Relaxed structures: Nb2SiSTe

In Nb2SiSTe, a fraction x of the Te atoms was replaced by Se. Every composition used one cell of 15 atoms with 3 of these sites, and the atoms and the lattice relaxed.

Nb2SiSTe (P3m1), relaxed in r2SCAN+D3(BJ) (VASP):
{"group": "P3m1", "cell": {"a": 3.589, "c": 9.279}, "sites": [["Nb", "1a", 0, 0, 0.9656], ["Nb", "1c", "2/3", "1/3", 0.2675], ["S", "1c", "2/3", "1/3", 0.8086], ["Si", "1b", "1/3", "2/3", 0.1204], ["Te", "1a", 0, 0, 0.4759]]}

Nb2SiSTe (P3m1), relaxed in rev-vdW-DF2 (VASP):
{"group": "P3m1", "cell": {"a": 3.593, "c": 9.286}, "sites": [["Nb", "1a", 0, 0, 0.9646], ["Nb", "1b", "1/3", "2/3", 0.2683], ["S", "1b", "1/3", "2/3", 0.8064], ["Si", "1c", "2/3", "1/3", 0.1202], ["Te", "1a", 0, 0, 0.4784]]}

Nb6Si3S3Te2Se (P31m), relaxed in rev-vdW-DF2 (VASP):
{"group": "P31m", "cell": {"a": 6.191, "c": 9.239}, "sites": [["Nb", "1a", 0, 0, 0.9657], ["Nb", "2b", "1/3", "2/3", 0.9638], ["Nb", "3c", 0, 0.3264, 0.2726], ["S", "3c", 0, 0.3326, 0.8047], ["Se", "1a", 0, 0, 0.4587], ["Si", "3c", 0, 0.6636, 0.1216], ["Te", "2b", "1/3", "2/3", 0.4826]]}

Nb6Si3S3TeSe2 (P31m), relaxed in rev-vdW-DF2 (VASP):
{"group": "P31m", "cell": {"a": 6.162, "c": 9.148}, "sites": [["Nb", "1a", 0, 0, 0.9617], ["Nb", "2b", "1/3", "2/3", 0.9646], ["Nb", "3c", 0, 0.3426, 0.2777], ["S", "3c", 0, 0.3348, 0.8016], ["Se", "2b", "1/3", "2/3", 0.4647], ["Si", "3c", 0, 0.6712, 0.123], ["Te", "1a", 0, 0, 0.4866]]}

Nb2SiSSe (P3m1), relaxed in r2SCAN+D3(BJ) (VASP):
{"group": "P3m1", "cell": {"a": 3.541, "c": 8.981}, "sites": [["Nb", "1a", 0, 0, 0.963], ["Nb", "1c", "2/3", "1/3", 0.283], ["S", "1c", "2/3", "1/3", 0.7988], ["Se", "1a", 0, 0, 0.4686], ["Si", "1b", "1/3", "2/3", 0.1245]]}

Nb2SiSSe (P3m1), relaxed in rev-vdW-DF2 (VASP):
{"group": "P3m1", "cell": {"a": 3.542, "c": 9.021}, "sites": [["Nb", "1a", 0, 0, 0.0378], ["Nb", "1b", "1/3", "2/3", 0.7165], ["S", "1b", "1/3", "2/3", 0.2028], ["Se", "1a", 0, 0, 0.5293], ["Si", "1c", "2/3", "1/3", 0.8756]]}
